Trigonal TaSn2Te6 from first principles

This crystal was derived from TaSn2Se6 (P-3m1; itself made from SnSe2 by substitution) by replacing Se by Te.

VASP relaxed the cell in PBE+D3(BJ), with PBE PAW potentials (Sn_d, Te, Ta_pv), a 450 eV cutoff, Gaussian smearing of 0.1 eV. That geometry also served for r2SCAN+rVV10 (VASP).

Computing times, on virtual CPUs of a shared server
Method | k-points | One run
PBE+D3(BJ) (VASP) | 9×9×2 | 3.8 min on 1 CPU
r2SCAN+rVV10 (VASP) | 9×9×2 | 16 min on 2 CPUs
One run is the wall time to compute the 9-atom cell from scratch, at fixed geometry with those k-points, plus any analysis of its bands, orbitals and charges, which differs between methods.

The density of states is a broadened average over interpolated bands, and can be 20% or more from the value at the Fermi level itself.

data_TaSn2Te6
_symmetry_space_group_name_H-M 'P-3m1'
_symmetry_Int_Tables_number 164
_cell_length_a 3.917
_cell_length_b 3.917
_cell_length_c 19.463
_cell_angle_alpha 90
_cell_angle_beta 90
_cell_angle_gamma 120
loop_
_atom_site_label
_atom_site_fract_x
_atom_site_fract_y
_atom_site_fract_z
Te1 0.3333 0.6667 0.2372
Te2 0.6667 0.3333 0.0882
Te3 0.6667 0.3333 0.4327
Sn1 0 0 0.3332
Ta1 0 0 0

Property | PBE+D3(BJ) | r2SCAN+rVV10
Formation energy (eV/atom) | −0.129 | n/a
Volume per atom (Å³) | 28.74 | n/a
Density of states at E_F (states/eV per atom) | 0.65 | 0.59

It has no band gap in PBE+D3(BJ), and the states at the Fermi level are mainly Te p and Ta d.